Zr3MoSi2Ge2 (Pmm2)

Zr3MoSi2Ge2 was modelled from Ti3MoSi2Ge2 (Pmm2; itself made from TiSi by substitution) by replacing Ti by Zr.

The geometry is from PBEsol (our DFT code, 420 eV cutoff) under symmetry constraints. Values from the hybrid HSE06 (our DFT code), the machine-learned potential PET-OMAD-S and r2SCAN (our DFT code) follow a separate relaxation.

Computing times, on virtual CPUs of a shared AMD EPYC server
Method | k-points | One run
PBEsol (our DFT code) | 12×4×7 | 66 s on 1 CPU
r2SCAN (our DFT code) | 12×4×7 | 1.8 min on 1 CPU
SCAN+rVV10 (VASP) | 12×4×7 | not given
HSE06 (our DFT code) | 10×3×6 | 66 s on 4 CPUs
PET-OMAD-S | n/a | under 1 s on 1 CPU
One run is the wall time to compute the 8-atom cell from scratch, at fixed geometry with those k-points, plus any analysis of its bands, orbitals and charges, which differs between methods.

The cell's proportions changed by 35% as it relaxed. A machine-learned potential finds that this structure, once disturbed, distorts and gains at least 187 meV per atom. HSE06 tends to make a metal's bands too wide and its moments too large, so a GGA is often nearer to measurement. The density of states is a broadened average over interpolated bands, and can be 20% or more from the value at the Fermi level itself.

The crystal is orthorhombic (Pmm2). Its primitive cell in fractional coordinates:
a, b, c = 3.76, 7.552, 4.887 Å; α, β, γ = 90°, 90°, 90°
Si 0 0.7477 0.6052
Si 0 0.2523 0.6052
Zr 0.5 0.5 0.4855
Zr 0.5 0 0.5802
Zr 0 0 0.0839
Ge 0.5 0.259 0.0296
Ge 0.5 0.741 0.0296
Mo 0 0.5 0.9868

Property | PBEsol | HSE06 | PET-OMAD-S | r2SCAN
Formation energy (eV/atom) | −0.473 | −0.441 | −0.491 | −0.409
Volume per atom (Å³) | 17.34 | 17.70 | 17.38 | 17.88
Density of states at E_F (states/eV per atom) | 0.59 | 0.39 | n/a | 0.53
Highest phonon at Γ (cm⁻¹) | 361 | n/a | 376 | n/a

It has no band gap in PBEsol, and the states at the Fermi level are mainly Zr d and Mo d. It has none in HSE06 either.

At 0 K, PBEsol finds it unstable against strain.